Relaxed structures: GaAs

A uniaxial stress strained GaAs along [001]. Positive strain is tensile. The atoms and the rest of the lattice relaxed, so that the only stress is the imposed one.

GaAs (Pa-3), relaxed in r2SCAN50 (our DFT code):
{"group": "Pa-3", "cell": {"a": 6.885}, "sites": [["As", "8c", 0.1428, 0.6428, 0.8572], ["Ga", "8c", 0.1575, 0.1575, 0.1575]]}

GaAs (Pa-3), +1% uniaxial strain along [001], relaxed in r2SCAN (our DFT code):
{"group": "Pbca", "cell": {"a": 6.945, "b": 7.031, "c": 6.949}, "sites": [["As", "8c", 0.1425, 0.6419, 0.8569], ["Ga", "8c", 0.1577, 0.1575, 0.1575]]}

GaAs (Pa-3), +1% uniaxial strain along [001], relaxed in PBEsol (our DFT code):
{"group": "Pbca", "cell": {"a": 6.907, "b": 6.996, "c": 6.914}, "sites": [["As", "8c", 0.1397, 0.6392, 0.8596], ["Ga", "8c", 0.1584, 0.1581, 0.1584]]}

GaAs (Pa-3), +1% uniaxial strain along [001], relaxed in r2SCAN50 (our DFT code):
{"group": "Pbca", "cell": {"a": 6.873, "b": 6.873, "c": 6.954}, "sites": [["As", "8c", 0.1434, 0.643, 0.8577], ["Ga", "8c", 0.1577, 0.1575, 0.1581]]}

GaAs (Pa-3), +1% uniaxial strain along [001], relaxed in HSE06 (our DFT code):
{"group": "Pbca", "cell": {"a": 6.949, "b": 7.032, "c": 6.953}, "sites": [["As", "8c", 0.1418, 0.6411, 0.8577], ["Ga", "8c", 0.1581, 0.158, 0.158]]}

GaAs (Pa-3), +2% uniaxial strain along [001], relaxed in r2SCAN (our DFT code):
{"group": "Pbca", "cell": {"a": 6.931, "b": 7.101, "c": 6.937}, "sites": [["As", "8c", 0.1426, 0.6414, 0.8564], ["Ga", "8c", 0.1579, 0.1578, 0.1577]]}

GaAs (Pa-3), +2% uniaxial strain along [001], relaxed in PBEsol (our DFT code):
{"group": "Pbca", "cell": {"a": 6.891, "b": 7.066, "c": 6.899}, "sites": [["As", "8c", 0.1396, 0.6387, 0.8592], ["Ga", "8c", 0.1586, 0.1582, 0.1589]]}

GaAs (Pa-3), +2% uniaxial strain along [001], relaxed in r2SCAN50 (our DFT code):
{"group": "Pbca", "cell": {"a": 6.856, "b": 6.865, "c": 7.023}, "sites": [["As", "8c", 0.1439, 0.643, 0.8581], ["Ga", "8c", 0.1581, 0.1575, 0.1583]]}

GaAs (Pa-3), +2% uniaxial strain along [001], relaxed in HSE06 (our DFT code):
{"group": "Pbca", "cell": {"a": 6.937, "b": 7.102, "c": 6.939}, "sites": [["As", "8c", 0.1417, 0.6406, 0.8572], ["Ga", "8c", 0.1582, 0.1583, 0.1583]]}

GaAs (Pa-3), +3% uniaxial strain along [001], relaxed in r2SCAN (our DFT code):
{"group": "Pbca", "cell": {"a": 6.92, "b": 7.17, "c": 6.924}, "sites": [["As", "8c", 0.1425, 0.6408, 0.8559], ["Ga", "8c", 0.1581, 0.1582, 0.158]]}

GaAs (Pa-3), +3% uniaxial strain along [001], relaxed in PBEsol (our DFT code):
{"group": "Pbca", "cell": {"a": 6.878, "b": 7.135, "c": 6.883}, "sites": [["As", "8c", 0.1393, 0.6382, 0.859], ["Ga", "8c", 0.1589, 0.1584, 0.1595]]}

GaAs (Pa-3), +3% uniaxial strain along [001], relaxed in BEEF-vdW (VASP):
{"group": "Pbca", "cell": {"a": 7.061, "b": 7.316, "c": 7.069}, "sites": [["As", "8c", 0.1421, 0.6395, 0.8561], ["Ga", "8c", 0.1586, 0.1601, 0.1578]]}

GaAs (Pa-3), +3% uniaxial strain along [001], relaxed in r2SCAN50 (our DFT code):
{"group": "Pbca", "cell": {"a": 6.842, "b": 6.855, "c": 7.091}, "sites": [["As", "8c", 0.1444, 0.643, 0.8585], ["Ga", "8c", 0.1583, 0.1576, 0.1586]]}

GaAs (Pa-3), +3% uniaxial strain along [001], relaxed in HSE06 (our DFT code):
{"group": "Pbca", "cell": {"a": 6.925, "b": 7.172, "c": 6.925}, "sites": [["As", "8c", 0.1417, 0.6401, 0.8567], ["Ga", "8c", 0.1585, 0.1586, 0.1585]]}

GaAs (Pa-3), +3% uniaxial strain along [001], relaxed in LDA (CP2K):
{"group": "Pbca", "cell": {"a": 6.838, "b": 7.091, "c": 6.839}, "sites": [["As", "8c", 0.1387, 0.6373, 0.8595], ["Ga", "8c", 0.1596, 0.1593, 0.1602]]}

GaAs (Pa-3), +3% uniaxial strain along [001], other dimensions held, relaxed in r2SCAN (our DFT code):
{"group": "Pbca", "cell": {"a": 6.962, "b": 7.17, "c": 6.962}, "sites": [["As", "8c", 0.1427, 0.6412, 0.856], ["Ga", "8c", 0.1585, 0.1585, 0.1582]]}

GaAs (Pa-3), +3% uniaxial strain along [001], other dimensions held, relaxed in PBEsol (our DFT code):
{"group": "Pbca", "cell": {"a": 6.927, "b": 7.135, "c": 6.927}, "sites": [["As", "8c", 0.1395, 0.6385, 0.859], ["Ga", "8c", 0.1594, 0.1589, 0.1597]]}

GaAs (Pa-3), +3% uniaxial strain along [001], other dimensions held, relaxed in r2SCAN50 (our DFT code):
{"group": "Pbca", "cell": {"a": 6.885, "b": 7.091, "c": 6.885}, "sites": [["As", "8c", 0.1432, 0.6418, 0.8558], ["Ga", "8c", 0.158, 0.1589, 0.1585]]}

GaAs (Pa-3), +3% uniaxial strain along [001], other dimensions held, relaxed in HSE06 (our DFT code):
{"group": "Pbca", "cell": {"a": 6.963, "b": 7.172, "c": 6.963}, "sites": [["As", "8c", 0.1419, 0.6405, 0.8568], ["Ga", "8c", 0.1588, 0.1589, 0.1587]]}
